Relaxed structures: BaAg2GeSi

In BaAg2GeSi, every Ge atom was replaced by Sn, Sb or Pb. Each began in the structure of BaAg2GeSi, and the atoms and the lattice relaxed within its symmetry.

BaAg2GeSi (I4mm), relaxed in r2SCAN (VASP):
{"group": "I4mm", "cell": {"a": 4.606, "c": 10.521}, "sites": [["Ag", "4b", 0, 0.5, 0.2538], ["Ba", "2a", 0, 0, 0.0009], ["Ge", "2a", 0, 0, 0.6115], ["Si", "2a", 0, 0, 0.3801]]}

BaAg2GeSi (I4mm), relaxed in PBEsol (ABINIT):
{"group": "I4mm", "cell": {"a": 4.543, "c": 10.447}, "sites": [["Ag", "4b", 0, 0.5, 0.2537], ["Ba", "2a", 0, 0, 0.0008], ["Ge", "2a", 0, 0, 0.6134], ["Si", "2a", 0, 0, 0.3783]]}

BaAg2GeSi (I4mm), relaxed in LDA (VASP):
{"group": "I4mm", "cell": {"a": 4.494, "c": 10.322}, "sites": [["Ag", "4b", 0, 0.5, 0.2534], ["Ba", "2a", 0, 0, 0.0008], ["Ge", "2a", 0, 0, 0.6143], ["Si", "2a", 0, 0, 0.3781]]}

BaAg2GeSi (I4mm), relaxed in r2SCAN-L (VASP):
{"group": "I4mm", "cell": {"a": 4.616, "c": 10.607}, "sites": [["Ag", "4b", 0, 0.5, 0.2538], ["Ba", "2a", 0, 0, 0.0007], ["Ge", "2a", 0, 0, 0.6102], ["Si", "2a", 0, 0, 0.3815]]}

BaAg2SnSi (I4mm), relaxed in PBEsol (ABINIT):
{"group": "I4mm", "cell": {"a": 4.634, "c": 10.889}, "sites": [["Ag", "4b", 0, 0.5, 0.2597], ["Ba", "2a", 0, 0, 0.9964], ["Si", "2a", 0, 0, 0.3695], ["Sn", "2a", 0, 0, 0.6146]]}

BaAg2SnSi (I4mm), relaxed in LDA (VASP):
{"group": "I4mm", "cell": {"a": 4.582, "c": 10.769}, "sites": [["Ag", "4b", 0, 0.5, 0.2597], ["Ba", "2a", 0, 0, 0.9964], ["Si", "2a", 0, 0, 0.3693], ["Sn", "2a", 0, 0, 0.6149]]}

BaAg2SnSi (I4mm), relaxed in r2SCAN-L (VASP):
{"group": "I4mm", "cell": {"a": 4.713, "c": 11.04}, "sites": [["Ag", "4b", 0, 0.5, 0.2595], ["Ba", "2a", 0, 0, 0.9957], ["Si", "2a", 0, 0, 0.3725], ["Sn", "2a", 0, 0, 0.6128]]}

BaAg2SbSi (I4mm), relaxed in PBEsol (ABINIT):
{"group": "I4mm", "cell": {"a": 4.606, "c": 11.082}, "sites": [["Ag", "4b", 0, 0.5, 0.262], ["Ba", "2a", 0, 0, 0.9982], ["Sb", "2a", 0, 0, 0.6088], ["Si", "2a", 0, 0, 0.3689]]}

BaAg2SbSi (I4mm), relaxed in LDA (VASP):
{"group": "I4mm", "cell": {"a": 4.558, "c": 10.96}, "sites": [["Ag", "4b", 0, 0.5, 0.2619], ["Ba", "2a", 0, 0, 0.9978], ["Sb", "2a", 0, 0, 0.61], ["Si", "2a", 0, 0, 0.3684]]}

BaAg2SbSi (I4mm), relaxed in r2SCAN-L (VASP):
{"group": "I4mm", "cell": {"a": 4.68, "c": 11.288}, "sites": [["Ag", "4b", 0, 0.5, 0.2632], ["Ba", "2a", 0, 0, 0.9985], ["Sb", "2a", 0, 0, 0.6045], ["Si", "2a", 0, 0, 0.3706]]}

BaAg2PbSi (I4mm), relaxed in PBEsol (ABINIT):
{"group": "I4mm", "cell": {"a": 4.667, "c": 11.155}, "sites": [["Ag", "4b", 0, 0.5, 0.2644], ["Ba", "2a", 0, 0, 0.9955], ["Pb", "2a", 0, 0, 0.6127], ["Si", "2a", 0, 0, 0.3629]]}

BaAg2PbSi (I4mm), relaxed in LDA (VASP):
{"group": "I4mm", "cell": {"a": 4.615, "c": 11.008}, "sites": [["Ag", "4b", 0, 0.5, 0.2641], ["Ba", "2a", 0, 0, 0.9955], ["Pb", "2a", 0, 0, 0.6132], ["Si", "2a", 0, 0, 0.3631]]}

BaAg2PbSi (I4mm), relaxed in r2SCAN-L (VASP):
{"group": "I4mm", "cell": {"a": 4.733, "c": 11.381}, "sites": [["Ag", "4b", 0, 0.5, 0.2644], ["Ba", "2a", 0, 0, 0.994], ["Pb", "2a", 0, 0, 0.6115], ["Si", "2a", 0, 0, 0.3657]]}

BaAg2SbSi (I4mm), held on the lattice of BaAg2GeSi, relaxed in r2SCAN (VASP):
{"group": "I4mm", "cell": {"a": 4.606, "c": 10.521}, "sites": [["Ag", "4b", 0, 0.5, 0.2618], ["Ba", "2a", 0, 0, 0.9998], ["Sb", "2a", 0, 0, 0.6094], ["Si", "2a", 0, 0, 0.3672]]}

BaAg2SbSi (I4mm), held on the lattice of BaAg2GeSi, relaxed in PBEsol (ABINIT):
{"group": "I4mm", "cell": {"a": 4.543, "c": 10.448}, "sites": [["Ag", "4b", 0, 0.5, 0.2613], ["Ba", "2a", 0, 0, 0.9998], ["Sb", "2a", 0, 0, 0.6105], ["Si", "2a", 0, 0, 0.367]]}

BaAg2SbSi (I4mm), held on the lattice of BaAg2GeSi, relaxed in LDA (VASP):
{"group": "I4mm", "cell": {"a": 4.493, "c": 10.323}, "sites": [["Ag", "4b", 0, 0.5, 0.2614], ["Ba", "2a", 0, 0, 0.9995], ["Sb", "2a", 0, 0, 0.6112], ["Si", "2a", 0, 0, 0.3666]]}

BaAg2SbSi (I4mm), held on the lattice of BaAg2GeSi, relaxed in r2SCAN-L (VASP):
{"group": "I4mm", "cell": {"a": 4.616, "c": 10.605}, "sites": [["Ag", "4b", 0, 0.5, 0.2621], ["Ba", "2a", 0, 0, 0.9999], ["Sb", "2a", 0, 0, 0.6078], ["Si", "2a", 0, 0, 0.3681]]}
